TaTi2N3 (Cm)

TaTi2N3 was modelled from TaNb2N3 (Cm; itself made from NbN by substitution) by replacing Nb by Ti.

Method
We optimised the atoms and lattice with plane-wave r2SCAN in VASP, keeping the symmetry. We then ran revTPSS (VASP) on the result. For comparison we relaxed it with PBEsol (VASP) and the machine-learned potential MACE-MPA-0.

Computing times, on virtual CPUs of a shared server
Method | k-points | One run
r2SCAN (VASP) | 13×13×7 | 4.7 min on 4 CPUs
PBEsol (VASP) | 13×13×7 | 4.1 min on 1 CPU
revTPSS (VASP) | 13×13×7 | 3.7 min on 4 CPUs
MACE-MPA-0 | n/a | under 1 s on 1 CPU
One run is the wall time to compute the 6-atom cell from scratch, at fixed geometry with those k-points, plus any analysis of its bands, orbitals and charges, which differs between methods.

The density of states is a broadened average over interpolated bands, and can be 20% or more from the value at the Fermi level itself.

Structure
The crystal is monoclinic (Cm). Its primitive cell in extended XYZ format, in Å:
6
Lattice="-1.4574 0.8491 -3.6471 1.4574 0.8491 -3.6471 0 -5.7469 0.0857" pbc="T T T"
N 0 -4.162 -3.977
N 0 0.222 -6.473
N 0 -2.806 -1.565
Ti 0 -0.565 -4.468
Ti 0 -1.914 -6.792
Ta 0 -4.945 -1.955

Stability
At 0 K, MACE-MPA-0 finds no imaginary vibration in a supercell of 48 atoms.

Properties
Formation energy (eV/atom): r2SCAN gives −1.517, PBEsol gives −1.524, MACE-MPA-0 gives −1.342
Volume per atom (Å³): r2SCAN gives 10.15, PBEsol gives 9.93, MACE-MPA-0 gives 10.17
Bulk modulus (GPa): MACE-MPA-0 gives 316
Density of states at E_F (states/eV per atom): r2SCAN gives 0.65, PBEsol gives 0.71, revTPSS gives 0.72

It has no band gap in r2SCAN, and the states at the Fermi level are mainly Ti d.